Relaxed structures: SrHfZn2

A uniaxial stress strained SrHfZn2 along [001]. Positive strain is tensile. Indices refer to the conventional cell of the ordered crystal (P4/mmm). The atoms and the rest of the lattice relaxed, so that the only stress is the imposed one.

SrHfZn2 (P4/mmm), -2% uniaxial strain along [001], relaxed in PBE (VASP):
{"group": "P4/mmm", "cell": {"a": 3.505, "c": 7.302}, "sites": [["Hf", "1d", 0.5, 0.5, 0.5], ["Sr", "1c", 0.5, 0.5, 0], ["Zn", "2g", 0, 0, 0.3033]]}

SrHfZn2 (P4/mmm), -1% uniaxial strain along [001], relaxed in PBE (VASP):
{"group": "P4/mmm", "cell": {"a": 3.491, "c": 7.377}, "sites": [["Hf", "1d", 0.5, 0.5, 0.5], ["Sr", "1c", 0.5, 0.5, 0], ["Zn", "2g", 0, 0, 0.3027]]}

SrHfZn2 (P4/mmm), +1% uniaxial strain along [001], relaxed in PBE (VASP):
{"group": "P4/mmm", "cell": {"a": 3.465, "c": 7.526}, "sites": [["Hf", "1d", 0.5, 0.5, 0.5], ["Sr", "1c", 0.5, 0.5, 0], ["Zn", "2g", 0, 0, 0.3019]]}

SrHfZn2 (P4/mmm), +2% uniaxial strain along [001], relaxed in PBE (VASP):
{"group": "P4/mmm", "cell": {"a": 3.453, "c": 7.6}, "sites": [["Hf", "1d", 0.5, 0.5, 0.5], ["Sr", "1c", 0.5, 0.5, 0], ["Zn", "2g", 0, 0, 0.3014]]}

SrHfZn2 (P4/mmm), +2% uniaxial strain along [001], other dimensions held, relaxed in PBE (VASP):
{"group": "P4/mmm", "cell": {"a": 3.478, "c": 7.6}, "sites": [["Hf", "1d", 0.5, 0.5, 0.5], ["Sr", "1c", 0.5, 0.5, 0], ["Zn", "2g", 0, 0, 0.3029]]}
